RuPt2AgCu4 (R-3m)

RuPt2AgCu4 was modelled from RuNi2AgCu4 (R-3m; itself made from RuNiAl2 by substitution) by replacing Ni by Pt.

The geometry is from r2SCAN (VASP, 500 eV cutoff) under symmetry constraints. Values from PBEsol (VASP) and the machine-learned potential SevenNet-0 follow a separate relaxation.

Computing times, on virtual CPUs of a shared Intel Xeon server
Method | k-points | One run
r2SCAN (VASP) | 10×10×10 | not given
PBEsol (VASP) | 10×10×10 | not given
SevenNet-0 | n/a | under 1 s on 1 CPU
PBEsol+DMFT (w2dynamics) | 10×10×10 | 5 min on 16 CPUs
One run is the wall time to compute the 8-atom cell from scratch, at fixed geometry with those k-points, plus any analysis of its bands, orbitals and charges, which differs between methods. DMFT's k-points and times are for primitive cells, which can have fewer atoms, and one run covers its bands and all the iterations of its loop.

r2SCAN tends to overstate a metal's moments. The density of states is a broadened average over interpolated bands, and can be 20% or more from the value at the Fermi level itself. The spins were started parallel, and another order may lie lower.

The crystal is trigonal (R-3m). Its primitive cell in JSON:
{"lattice_angstrom": [[-4.2441, 0.0, 0.0], [2.122, -3.6755, 0.0], [2.122, 1.2252, 6.9238]], "species": ["Pt", "Pt", "Cu", "Cu", "Cu", "Cu", "Ru", "Ag"], "fractional": [[0.4959, 0.2479, 0.7438], [0.5041, 0.7521, 0.2562], [0.2499, 0.625, 0.8749], [0.7501, 0.375, 0.1251], [0.2499, 0.125, 0.3749], [0.7501, 0.875, 0.6251], [0.0, 0.5, 0.5], [0.0, 0.0, 0.0]]}

Property | Method and value
Formation energy (eV/atom) | r2SCAN gives 0.050, PBEsol gives 0.097, SevenNet-0 gives 0.069
Spin moment per atom (μB) | r2SCAN gives 0.29, PBEsol gives 0.24
Volume per atom (Å³) | r2SCAN gives 13.50, PBEsol gives 13.20, SevenNet-0 gives 13.70
Bulk modulus (GPa) | SevenNet-0 gives 165
Density of states at E_F (states/eV per atom) | r2SCAN gives 0.50, PBEsol gives 0.76

It has no band gap in r2SCAN, and the states at the Fermi level are mainly Ru d, Cu d and Pt d. Dynamical mean-field theory (PBEsol+DMFT in w2dynamics; U = 4.7 eV and J = 0.62 eV on Ru d) describes the paramagnet at 600 K. Such results depend on U and J. The paramagnet is a metal whose quasiparticles are damped, so its mass enhancement is rough. It has a mass enhancement of 1.5 and unscreened d moments of up to 0.8 μB.

At 0 K, SevenNet-0 finds no imaginary vibration in a supercell of 32 atoms. In r2SCAN it is unstable against its elements.